Relaxed structures: MgScPdIn

In MgScPdIn, every Sc atom was replaced by Ti or Hf. Each began in the structure of MgScPdIn, and the atoms and the lattice relaxed within its symmetry.

MgScPdIn (F-43m), relaxed in PBEsol (our DFT code):
{"group": "F-43m", "cell": {"a": 6.688}, "sites": [["In", "4d", 0.25, 0.25, 0.75], ["Mg", "4b", 0, 0, 0.5], ["Pd", "4c", 0.25, 0.25, 0.25], ["Sc", "4a", 0, 0, 0]]}

MgScPdIn (F-43m), relaxed in LDA (Quantum ESPRESSO):
{"group": "F-43m", "cell": {"a": 6.601}, "sites": [["In", "4d", 0.25, 0.25, 0.75], ["Mg", "4b", 0, 0, 0.5], ["Pd", "4c", 0.25, 0.25, 0.25], ["Sc", "4a", 0, 0, 0]]}

MgScPdIn (F-43m), relaxed in OFR2 (VASP):
{"group": "F-43m", "cell": {"a": 6.694}, "sites": [["In", "4d", 0.25, 0.25, 0.75], ["Mg", "4b", 0, 0, 0.5], ["Pd", "4c", 0.25, 0.25, 0.25], ["Sc", "4a", 0, 0, 0]]}

MgScPdIn (F-43m), relaxed in rSCAN (GPAW):
{"group": "F-43m", "cell": {"a": 6.739}, "sites": [["In", "4d", 0.25, 0.25, 0.75], ["Mg", "4b", 0, 0, 0.5], ["Pd", "4c", 0.25, 0.25, 0.25], ["Sc", "4a", 0, 0, 0]]}

MgScPdIn (F-43m), relaxed in HSE06 (our DFT code):
{"group": "F-43m", "cell": {"a": 6.758}, "sites": [["In", "4d", 0.25, 0.25, 0.75], ["Mg", "4b", 0, 0, 0.5], ["Pd", "4c", 0.25, 0.25, 0.25], ["Sc", "4a", 0, 0, 0]]}

MgTiPdIn (F-43m), relaxed in PBEsol (our DFT code):
{"group": "F-43m", "cell": {"a": 6.521}, "sites": [["In", "4d", 0.25, 0.25, 0.75], ["Mg", "4b", 0, 0, 0.5], ["Pd", "4c", 0.25, 0.25, 0.25], ["Ti", "4a", 0, 0, 0]]}

MgTiPdIn (F-43m), relaxed in LDA (Quantum ESPRESSO):
{"group": "F-43m", "cell": {"a": 6.444}, "sites": [["In", "4d", 0.25, 0.25, 0.75], ["Mg", "4b", 0, 0, 0.5], ["Pd", "4c", 0.25, 0.25, 0.25], ["Ti", "4a", 0, 0, 0]]}

MgTiPdIn (F-43m), relaxed in OFR2 (VASP):
{"group": "F-43m", "cell": {"a": 6.522}, "sites": [["In", "4d", 0.25, 0.25, 0.75], ["Mg", "4b", 0, 0, 0.5], ["Pd", "4c", 0.25, 0.25, 0.25], ["Ti", "4a", 0, 0, 0]]}

MgTiPdIn (F-43m), relaxed in rSCAN (GPAW):
{"group": "F-43m", "cell": {"a": 6.561}, "sites": [["In", "4d", 0.25, 0.25, 0.75], ["Mg", "4b", 0, 0, 0.5], ["Pd", "4c", 0.25, 0.25, 0.25], ["Ti", "4a", 0, 0, 0]]}

MgTiPdIn (F-43m), relaxed in HSE06 (our DFT code):
{"group": "F-43m", "cell": {"a": 6.566}, "sites": [["In", "4d", 0.25, 0.25, 0.75], ["Mg", "4b", 0, 0, 0.5], ["Pd", "4c", 0.25, 0.25, 0.25], ["Ti", "4a", 0, 0, 0]]}

MgHfPdIn (F-43m), relaxed in PBEsol (our DFT code):
{"group": "F-43m", "cell": {"a": 6.68}, "sites": [["Hf", "4a", 0, 0, 0], ["In", "4d", 0.25, 0.25, 0.75], ["Mg", "4b", 0, 0, 0.5], ["Pd", "4c", 0.25, 0.25, 0.25]]}

MgHfPdIn (F-43m), relaxed in LDA (Quantum ESPRESSO):
{"group": "F-43m", "cell": {"a": 6.605}, "sites": [["Hf", "4a", 0, 0, 0], ["In", "4d", 0.25, 0.25, 0.75], ["Mg", "4b", 0, 0, 0.5], ["Pd", "4c", 0.25, 0.25, 0.25]]}

MgHfPdIn (F-43m), relaxed in OFR2 (VASP):
{"group": "F-43m", "cell": {"a": 6.671}, "sites": [["Hf", "4a", 0, 0, 0], ["In", "4d", 0.25, 0.25, 0.75], ["Mg", "4b", 0, 0, 0.5], ["Pd", "4c", 0.25, 0.25, 0.25]]}

MgHfPdIn (F-43m), relaxed in rSCAN (GPAW):
{"group": "F-43m", "cell": {"a": 6.721}, "sites": [["Hf", "4a", 0, 0, 0], ["In", "4d", 0.25, 0.25, 0.75], ["Mg", "4b", 0, 0, 0.5], ["Pd", "4c", 0.25, 0.25, 0.25]]}

MgHfPdIn (F-43m), relaxed in HSE06 (our DFT code):
{"group": "F-43m", "cell": {"a": 6.74}, "sites": [["Hf", "4a", 0, 0, 0], ["In", "4d", 0.25, 0.25, 0.75], ["Mg", "4b", 0, 0, 0.5], ["Pd", "4c", 0.25, 0.25, 0.25]]}

MgTiPdIn (F-43m), held on the lattice of MgScPdIn, relaxed in r2SCAN (our DFT code):
{"group": "F-43m", "cell": {"a": 6.74}, "sites": [["In", "4d", 0.25, 0.25, 0.75], ["Mg", "4b", 0, 0, 0.5], ["Pd", "4c", 0.25, 0.25, 0.25], ["Ti", "4a", 0, 0, 0]]}

MgTiPdIn (F-43m), held on the lattice of MgScPdIn, relaxed in PBEsol (our DFT code):
{"group": "F-43m", "cell": {"a": 6.688}, "sites": [["In", "4d", 0.25, 0.25, 0.75], ["Mg", "4b", 0, 0, 0.5], ["Pd", "4c", 0.25, 0.25, 0.25], ["Ti", "4a", 0, 0, 0]]}

MgTiPdIn (F-43m), held on the lattice of MgScPdIn, relaxed in LDA (Quantum ESPRESSO):
{"group": "F-43m", "cell": {"a": 6.602}, "sites": [["In", "4d", 0.25, 0.25, 0.75], ["Mg", "4b", 0, 0, 0.5], ["Pd", "4c", 0.25, 0.25, 0.25], ["Ti", "4a", 0, 0, 0]]}

MgTiPdIn (F-43m), held on the lattice of MgScPdIn, relaxed in OFR2 (VASP):
{"group": "F-43m", "cell": {"a": 6.694}, "sites": [["In", "4d", 0.25, 0.25, 0.75], ["Mg", "4b", 0, 0, 0.5], ["Pd", "4c", 0.25, 0.25, 0.25], ["Ti", "4a", 0, 0, 0]]}

MgTiPdIn (F-43m), held on the lattice of MgScPdIn, relaxed in rSCAN (GPAW):
{"group": "F-43m", "cell": {"a": 6.739}, "sites": [["In", "4d", 0.25, 0.25, 0.75], ["Mg", "4b", 0, 0, 0.5], ["Pd", "4c", 0.25, 0.25, 0.25], ["Ti", "4a", 0, 0, 0]]}

MgTiPdIn (F-43m), held on the lattice of MgScPdIn, relaxed in HSE06 (our DFT code):
{"group": "F-43m", "cell": {"a": 6.758}, "sites": [["In", "4d", 0.25, 0.25, 0.75], ["Mg", "4b", 0, 0, 0.5], ["Pd", "4c", 0.25, 0.25, 0.25], ["Ti", "4a", 0, 0, 0]]}
